Relaxed structures: VB

In VB, a fraction x of the V atoms was replaced by Ti. Every composition used one cell of 8 atoms with 4 of these sites, and the atoms and the lattice relaxed.

VB (P21/m), relaxed in r2SCAN (VASP):
{"group": "P2_1/m", "cell": {"a": 3.033, "b": 2.96, "c": 4.283, "beta": 110.73}, "sites": [["B", "2e", 0.4374, 0.25, 0.8746], ["V", "2e", 0.1475, 0.25, 0.2954]]}

TiV3B4 (Cm), relaxed in PBEsol (Quantum ESPRESSO) (doubtful: it relaxed to a cell whose proportions differ from the given one's by over 8%):
{"group": "Cm", "cell": {"a": 6.115, "b": 5.942, "c": 4.328, "beta": 110.69}, "sites": [["B", "2a", 0.0916, 0.5, 0.8707], ["B", "2a", 0.0964, 0, 0.8795], ["B", "4b", 0.1547, 0.2506, 0.1195], ["Ti", "2a", 0.4499, 0.5, 0.2995], ["V", "2a", 0.4483, 0, 0.2939], ["V", "4b", 0.3022, 0.2499, 0.7087]]}

TiVB2 (Pm), relaxed in r2SCAN (VASP):
{"group": "Pm", "cell": {"a": 3.137, "b": 3.001, "c": 4.434, "beta": 110.71}, "sites": [["B", "1a", 0.5623, 0, 0.1246], ["B", "1b", 0.4443, 0.5, 0.8887], ["Ti", "1a", 0.8504, 0, 0.7006], ["V", "1b", 0.143, 0.5, 0.2862]]}

TiVB2 (Pm), relaxed in PBEsol (Quantum ESPRESSO) (doubtful: it relaxed to a cell whose proportions differ from the given one's by over 8%):
{"group": "Pm", "cell": {"a": 3.114, "b": 2.988, "c": 4.403, "beta": 110.7}, "sites": [["B", "1a", 0.5626, 0, 0.1252], ["B", "1b", 0.4435, 0.5, 0.8871], ["Ti", "1a", 0.8508, 0, 0.7015], ["V", "1b", 0.143, 0.5, 0.2862]]}
